Cs2BaZn2S4 (C2/m)

This crystal was modelled from Cs2BaZn2Se4 (C2/m) by replacing Se by S.

Method
The geometry is from PBEsol (GPAW, 500 eV cutoff) under symmetry constraints. Single-point runs followed with the hybrid HSE06 (VASP) and PBEsol+U (VASP; U = 7.5 eV on Zn d). Values from the machine-learned potential SevenNet-0+D3(BJ) follow a separate relaxation.

Computing times, on virtual CPUs of a shared Intel Xeon server
Method | k-points | One run
PBEsol (GPAW) | 6×3×6 | 2.7 min on 6 CPUs
PBEsol+U (VASP) | 6×3×6 | not given
HSE06 (VASP) | 3×2×3 | not given
SevenNet-0+D3(BJ) | n/a | under 1 s on 1 CPU
One run is the wall time to compute the 9-atom cell from scratch, at fixed geometry with those k-points, plus any analysis of its bands, orbitals and charges, which differs between methods.

The formation energy's elemental references include the S8 molecule.

Properties
Property | Method and value
Band gap (eV) | PBEsol gives 2.08, HSE06 gives 3.30, PBEsol+U gives 2.22
Formation energy (eV/atom) | PBEsol gives −1.261, SevenNet-0+D3(BJ) gives −1.333
Volume per atom (Å³) | PBEsol gives 28.98, SevenNet-0+D3(BJ) gives 29.07
Bulk modulus (GPa) | PBEsol gives 21, SevenNet-0+D3(BJ) gives 24
Harmonic-mean electron mass (m_e) | PBEsol+U gives 0.304
Shear modulus (GPa) | PBEsol gives 14, SevenNet-0+D3(BJ) gives 13

In PBEsol the gap is direct; the valence edge is mainly S p; the conduction edge is mainly Zn s and S s. The hybrid DD-RSH-CAM in the program VASP has no result, as it needs a permittivity, and no sound one was reached.

Stability
At 0 K, PBEsol in the program VASP finds no imaginary vibration at the zone centre.

Structure
Monoclinic, C2/m (No. 12), with a = 16.343 Å, b = 4.137 Å, c = 8.380 Å, β = 113.0°
Zn 4i (0.3271, 0, 0.037)
S 4i (0.2096, 0, 0.138), 4i (0.4681, 0, 0.241)
Cs 4i (0.1279, 0, 0.554)
Ba 2a (0, 0, 0)

Cs has 6 S at 3.44 to 3.56 Å.